Zr2NbGe2 (P4/mbm)

This crystal was modelled from Ti2NbGe2 (P4/mbm) by replacing Ti by Hf, then replacing Hf by Zr.

How was it computed?
Our DFT code relaxed the cell in r2SCAN, with our DFT code's soft PAW datasets, plane waves to 500 eV, Gaussian smearing of 0.1 eV. That geometry also served for the hybrid HSE06 (our DFT code). A copy was also relaxed with PBEsol (our DFT code) and the machine-learned potential SevenNet-l3i5.

Computing times, on virtual CPUs of a shared AMD EPYC server
Method | k-points | One run
r2SCAN (our DFT code) | 4×4×8 | 40 s on 1 CPU
r2SCAN (VASP) | 4×4×8 | not given
PBEsol (our DFT code) | 4×4×8 | 22 s on 1 CPU
MS1 (VASP) | 4×4×8 | not given
revTPSS (VASP) | 4×4×8 | not given
HSE06 (our DFT code) | 4×4×8 | 74 s on 4 CPUs
SevenNet-l3i5 | n/a | under 1 s on 1 CPU
One run is the wall time to compute the 10-atom cell from scratch, at fixed geometry with those k-points, plus any analysis of its bands, orbitals and charges, which differs between methods.

HSE06 tends to make a metal's bands too wide and its moments too large, so a GGA is often nearer to measurement. The density of states is a broadened average over interpolated bands, and can be 20% or more from the value at the Fermi level itself.

Where are the atoms?
The crystal is tetragonal (P4/mbm). Its primitive cell in extended XYZ format, in Å:
10
Lattice="6.9832 0 0 0 6.9832 0 0 0 3.7966" pbc="T T T"
Zr 1.213 4.705 0
Zr 5.77 2.278 0
Zr 2.278 1.213 0
Zr 4.705 5.77 0
Ge 2.588 6.079 1.898
Ge 4.396 0.904 1.898
Ge 0.904 2.588 1.898
Ge 6.079 4.396 1.898
Nb 0 0 1.898
Nb 3.492 3.492 1.898

What does the calculation predict?
Property | r2SCAN | HSE06 | PBEsol | SevenNet-l3i5
Formation energy (eV/atom) | −0.837 | n/a | −0.836 | −0.763
Volume per atom (Å³) | 18.51 | n/a | 18.03 | 18.89
Bulk modulus (GPa) | n/a | n/a | 154 | 143
Density of states at E_F (states/eV per atom) | 0.44 | 0.36 | 0.49 | n/a
Shear modulus (GPa) | n/a | n/a | 100 | 52
Debye temperature from elasticity (K) | n/a | n/a | 452 | 333
Highest phonon at Γ (cm⁻¹) | n/a | n/a | 288 | 262

It has no band gap in r2SCAN, and the states at the Fermi level are mainly Zr d and Nb d. It has none in HSE06 either.

What is known of its stability?
At 0 K, PBEsol finds no imaginary vibration at the zone centre.